EuSmCuS3 (Pnma)

The starting structure is Materials Project mp-1190656.

VASP relaxed the atoms and the lattice in PBE+U, with PBE PAW potentials (S, Cu, Sm_3, Eu), a 520 eV cutoff, Gaussian smearing of 0.05 eV, U = 6 eV on Eu f and 2×6×2 k-points along the computed cell's own vectors. The spins are collinear and spin–orbit coupling is left out, so no moment has an orbital part. An atom's moment is the part within a sphere round it, so the atoms' moments needn't add up to the cell's. In a test, a search of spin orders like the one below ended with antiparallel spins for three in four known antiferromagnets, and with parallel ones for seven in eight ferromagnets.

Computing times, on virtual CPUs of a shared Intel Xeon server
Method | k-points | Work | Runs | Total CPU time
PBE+U (VASP) | 2×6×2 | 1 cell of 24 atoms, relaxed | 5 | 12 h
A total includes any relaxation, mostly from another method's geometry, and further runs for band edges, spin states, other properties or references, whose cells and meshes can differ.

The 4f electrons of Sm are frozen in the core, as in Sm³⁺, so no computed moment includes theirs. By Hund's rules the free ion has 0.71 μB, from spin and orbit together, and a crystal's field can lower that. The PBE+U formation energy is against the pure elements, each relaxed by the same method. It includes the fitted corrections of Wang et al. (2021) that the Materials Project uses: −0.503 eV for each S. In a test on known compounds, such values lay typically 0.05 eV per atom from measured enthalpies, and over 0.18 in one case of ten. It doesn't show whether the crystal is stable against other compounds.

The crystal is orthorhombic, Pnma (No. 62), with a = 10.523 Å, b = 3.975 Å, c = 12.957 Å. These and the sites are of the conventional cell, and the computed one has 24 atoms.

Element | Site | Position | Spin moment in PBE+U, without the 4f electrons of Sm (μB)
S | 4c | 0.0482, 1/4, 0.1192 | −0.02
S | 4c | 0.3938, 1/4, 0.1042 | −0.02
S | 4c | 0.2356, 3/4, 0.3287 | −0.01
Cu | 4c | 0.2293, 1/4, 0.2250 | −0.01
Sm | 4c | 0.0214, 1/4, 0.7362 | 0.00
Eu | 4c | 0.2867, 1/4, 0.4984 | 6.73

Net spin moment of the 24-atom cell, without the 4f electrons of Sm: PBE+U gives 28.00 μB
Formation energy: PBE+U gives −1.919 eV/atom
Volume: PBE+U gives 22.58 Å³ per atom

In PBE+U the state given has parallel spins, and a gap at the computed k-points. Its spins started with sizes of 1 μB on Cu and 7 μB on Eu. The crystal was first relaxed from a start with parallel spins, and two other patterns of signs were then tried at that geometry. The first state is the one given. The nearest other had antiparallel spins that cancel, and lay within 1 meV per atom of Eu of it, above or below. So small a difference leaves the true order open. The relaxation kept the symmetry of the atoms and their starting spins. Any distortions of under 0.02 Å were then averaged out.

The measured lattice constant b is 3.9701 Å (Ruseikina et al., 2012; one of 2 reports), while PBE+U gives 3.975 Å. The measured lattice constant a is 10.4202 Å (Ruseikina et al., 2012; one of 2 reports), while PBE+U gives 10.523 Å. The measured lattice constant c is 12.8022 Å (Ruseikina et al., 2012; one of 2 reports), while PBE+U gives 12.957 Å.